Relaxed structures: PbPd2As2

One point defect at a time was put into PbPd2As2: Pb-on-Pd antisite (5-fold site); Pb vacancy. The perfect cell has 30 atoms. Its lattice was held, and the atoms relaxed.

A neutral Pb-on-Pd antisite (5-fold site) in PbPd2As2 (P4/nmm), 30-atom cell, relaxed in PBE (VASP):
{"group": "Cmm2", "cell": {"a": 6.242, "b": 18.726, "c": 10.419}, "sites": [["As", "2a", 0, 0, 0.8967], ["As", "2b", 0, 0.5, 0.1347], ["As", "4c", 0.25, 0.25, 0.5074], ["As", "4e", 0, 0.1678, 0.1305], ["As", "4e", 0, 0.3342, 0.8683], ["As", "8f", 0.2308, 0.4072, 0.4785], ["Pb", "2a", 0, 0, 0.2307], ["Pb", "2a", 0, 0, 0.6286], ["Pb", "2b", 0, 0.5, 0.7924], ["Pb", "4e", 0, 0.1752, 0.7736], ["Pb", "4e", 0, 0.328, 0.2242], ["Pd", "2b", 0, 0.5, 0.3718], ["Pd", "4c", 0.25, 0.25, 0.9924], ["Pd", "4e", 0, 0.174, 0.3684], ["Pd", "4e", 0, 0.3355, 0.633], ["Pd", "8f", 0.242, 0.414, 0.0089]]}

A neutral Pb vacancy in PbPd2As2 (P4/nmm), 30-atom cell, relaxed in PBE (VASP):
{"group": "Cmm2", "cell": {"a": 6.242, "b": 18.726, "c": 10.419}, "sites": [["As", "2a", 0, 0, 0.8784], ["As", "2b", 0, 0.5, 0.1332], ["As", "4c", 0.25, 0.25, 0.5034], ["As", "4e", 0, 0.1627, 0.1294], ["As", "4e", 0, 0.3323, 0.8696], ["As", "8f", 0.2445, 0.0823, 0.4958], ["Pb", "2b", 0, 0.5, 0.762], ["Pb", "4e", 0, 0.1636, 0.769], ["Pb", "4e", 0, 0.3305, 0.2318], ["Pd", "2a", 0, 0, 0.6344], ["Pd", "2b", 0, 0.5, 0.3723], ["Pd", "4c", 0.25, 0.25, 0.0026], ["Pd", "4e", 0, 0.1686, 0.3706], ["Pd", "4e", 0, 0.3364, 0.6257], ["Pd", "8f", 0.2419, 0.4176, 0.0001]]}
